Cubic Sn5C3 from first principles

This crystal was modelled from C (Fd-3m) by replacing 62.5% of the C by Si in an ordered pattern, then replacing Si by Sn.

How was it computed?
Structure relaxed by PBEsol in the program GPAW. Relaxed separately: the machine-learned potential PET-OMat-S and r2SCAN+D3(BJ) (VASP).

Computing times, on virtual CPUs of a shared server
Method | k-points | One run
PBEsol (GPAW) | 7×7×7 | 98 s on 2 CPUs
r2SCAN+D3(BJ) (VASP) | 7×7×7 | not given
PET-OMat-S | n/a | under 1 s on 1 CPU
One run is the wall time to compute the 8-atom cell from scratch, at fixed geometry with those k-points, plus any analysis of its bands, orbitals and charges, which differs between methods.

The density of states is a broadened average over interpolated bands, and can be 20% or more from the value at the Fermi level itself. The formation energy's elemental references include diamond-cubic C.

Where are the atoms?
{"space_group": "P-43m (No. 215)", "abc_angstrom": [5.423, 5.423, 5.423], "angles": [90, 90, 90], "sites": [["Sn", "4e", 0.2227, 0.2227, 0.7773], ["Sn", "1b", 0.5, 0.5, 0.5], ["C", "3d", 0, 0, 0.5]]}

What does the calculation predict?
Property | PBEsol | PET-OMat-S | r2SCAN+D3(BJ)
Formation energy (eV/atom) | 0.943 | 0.919 | n/a
Volume per atom (Å³) | 19.94 | 20.96 | 20.14
Bulk modulus (GPa) | 91 | 78 | n/a
Density of states at E_F (states/eV per atom) | 0.24 | n/a | 0.17
Shear modulus (GPa) | 37 | 37 | n/a
Highest phonon at Γ (cm⁻¹) | 478 | 459 | n/a

It has no band gap in PBEsol, and the states at the Fermi level are mainly Sn p and C p. Local-orbital LDA in the program CP2K disagrees on the shear modulus, giving 53 GPa.

What is known of its stability?
At 0 K, PBEsol finds no imaginary vibration at the zone centre. In PBEsol it is unstable against its elements.